Orthorhombic KAgFeO2 from first principles

The starting structure is that of KNaMnO2 (Cccm), with Mn replaced by Fe, and Na replaced by Ag.

Method
VASP relaxed the atoms and the lattice in PBE+U, with PBE PAW potentials (O, K_sv, Fe_pv, Ag), a 520 eV cutoff, Gaussian smearing of 0.05 eV, U = 5.3 eV on Fe d and 3×3×4 k-points along the computed cell's own vectors. r2SCAN was run once at that geometry, with no U, from the same starting spins. The spins are collinear and spin–orbit coupling is left out, so no moment has an orbital part. An atom's moment is the part within a sphere round it, so the atoms' moments needn't add up to the cell's. In a test, such moments on V to Ni lay typically 0.2 to 0.4 μB from measured ordered moments. In a test, a search of spin orders like the one below ended with antiparallel spins for three in four known antiferromagnets, and with parallel ones for seven in eight ferromagnets.

Computing times, on virtual CPUs of a shared Intel Xeon server
Method | k-points | Work | Runs | Total CPU time
PBE+U (VASP) | 3×3×4 | 1 cell of 20 atoms, relaxed | 8 | 2.6 h
r2SCAN (VASP) | 3×3×4 | 1 cell of 20 atoms, fixed geometry | 1 | 44 min
A total includes any relaxation, mostly from another method's geometry, and further runs for band edges, spin states, other properties or references, whose cells and meshes can differ.

A machine-learned potential finds that the relaxed structure, once disturbed, distorts and gains about 53 meV per atom or more. The atoms moved far, or the cell changed much in shape, as it relaxed. So its bonds may not be those of the starting structure. The PBE+U formation energy is against the pure elements, each relaxed by the same method but with no U on Fe. It includes the fitted corrections of Wang et al. (2021) that the Materials Project uses: −0.687 eV for each O and −2.256 eV for each Fe. In a test on known compounds, such values lay typically 0.05 eV per atom from measured enthalpies, and over 0.18 in one case of ten. It doesn't show whether the crystal is stable against other compounds.

Structure
The crystal is orthorhombic (Cccm). Its 20-atom cell in POSCAR format:
KAgFeO2
1.0
4.8839 -5.6975 0
4.8839 5.6975 0
0 0 6.1344
O K Fe Ag
8 4 4 4
Direct
0.2627 0.7373 0.25
0.2627 0.7373 0.75
0.7373 0.2627 0.75
0.7373 0.2627 0.25
0.5989 0.8558 0
0.4011 0.1442 0
0.8558 0.5989 0.5
0.1442 0.4011 0.5
0.5 0 0.5
0 0.5 0
0.5 0.5 0.75
0.5 0.5 0.25
0.3311 0.8772 0
0.8772 0.3311 0.5
0.6689 0.1228 0
0.1228 0.6689 0.5
0.8651 0.8651 0.75
0.1349 0.1349 0.75
0.8651 0.8651 0.25
0.1349 0.1349 0.25

Spin moments in μB, in the same order of atoms:
PBE+U: 0.00 0.00 0.00 0.00 0.20 0.20 −0.20 −0.20 0.00 0.00 0.00 0.00 4.04 −4.04 4.04 −4.04 0.00 0.00 0.00 0.00
r2SCAN: 0.00 0.00 0.00 0.00 0.24 0.24 −0.24 −0.24 0.00 0.00 0.00 0.00 3.79 −3.79 3.79 −3.79 0.00 0.00 0.00 0.00

Results
Property | Method and value
Net spin moment of the 20-atom cell | PBE+U gives 0.00 μB, r2SCAN gives 0.00 μB
Formation energy | PBE+U gives −1.112 eV/atom
Volume | PBE+U gives 17.07 Å³ per atom

In PBE+U the state given has antiparallel spins that cancel, and a gap at the computed k-points. Its spins started with sizes of 5 μB on Fe. The crystal was first relaxed from a start with parallel spins, and two other patterns of signs were then tried at that geometry. The lower lay 124 meV per atom of Fe below the first state, so it was relaxed in its turn and is the one given. The first had parallel spins, with a net moment of 19.11 μB for this cell. An order that wasn't tried may lie lower. The relaxation kept the symmetry of the atoms and their starting spins. Any distortions of under 0.02 Å were then averaged out.